IrRhCoNi (R3m)

The starting structure is a calculated one from the Alexandria database (agm005179688).

The DFT code relaxed the cell in PBEsol, with the DFT code's soft PAW datasets, plane waves to 420 eV, Gaussian smearing of 0.1 eV. That geometry also served for the hybrid HSE06. A copy was also relaxed with the machine-learned potential MACE-MPA-0 and r2SCAN.

Computing times, on virtual CPUs of a shared AMD EPYC server
Method | k-points | One run
PBEsol | 17×17×17 | 2.3 min on 2 CPUs
r2SCAN | 17×17×17 | 1.9 min on 6 CPUs
HSE06 | 16×16×16 | 4.4 min on 16 CPUs
HISS | 16×16×16 | 3.9 min on 16 CPUs
MACE-MPA-0 | n/a | under 1 s on 1 CPU
PBEsol+DMFT (w2dynamics) | 14×14×14 | not given
One run is the wall time to compute the 4-atom cell from scratch, at fixed geometry with those k-points, plus any analysis of its bands, orbitals and charges, which differs between methods. DMFT's k-points and times are for primitive cells, which can have fewer atoms, and one run covers its bands and all the iterations of its loop.

HSE06 tends to make a metal's bands too wide and its moments too large, so a GGA is often nearer to measurement. The density of states is a broadened average over interpolated bands, and can be 20% or more from the value at the Fermi level itself. The spins were started parallel, and another order may lie lower.

Property | Method and value
Formation energy (eV/atom) | PBEsol gives 0.070, MACE-MPA-0 gives 0.068
Spin moment per atom (μB) | PBEsol gives 0.60, HSE06 gives 1.14, r2SCAN gives 0.79
Volume per atom (Å³) | PBEsol gives 12.35, MACE-MPA-0 gives 12.92
Bulk modulus (GPa) | PBEsol gives 277, MACE-MPA-0 gives 261
Density of states at E_F (states/eV per atom) | PBEsol gives 1.37, HSE06 gives 0.48, r2SCAN gives 1.20
Shear modulus (GPa) | PBEsol gives 142, MACE-MPA-0 gives 126
Debye temperature from elasticity (K) | PBEsol gives 459, MACE-MPA-0 gives 436

It has no band gap in PBEsol, and the states at the Fermi level are mainly Ni d, Co d and Rh d. It has none in HSE06 or HISS either. Dynamical mean-field theory (PBEsol+DMFT in w2dynamics; U = 7.3 eV and J = 0.88 eV on Co d; U = 8.5 eV and J = 0.93 eV on Ni d; U = 4.5 eV and J = 0.67 eV on Rh d) describes the paramagnet at 600 K. Such results depend on U and J. The paramagnet is a Fermi liquid. It has a mass enhancement of 1.9 and unscreened d moments of up to 0.8 μB.

At 0 K, PBEsol finds no imaginary vibration at the zone centre. In PBEsol it is unstable against its elements.

The crystal is trigonal (R3m). Its primitive cell in fractional coordinates:
a, b, c = 2.627, 2.627, 8.404 Å; α, β, γ = 98.99°, 90°, 60°
Co 0.0002 0.9997 0.9995
Ni 0.7432 0.5136 0.7704
Rh 0.1607 0.6786 0.5179
Ir 0.584 0.8319 0.2479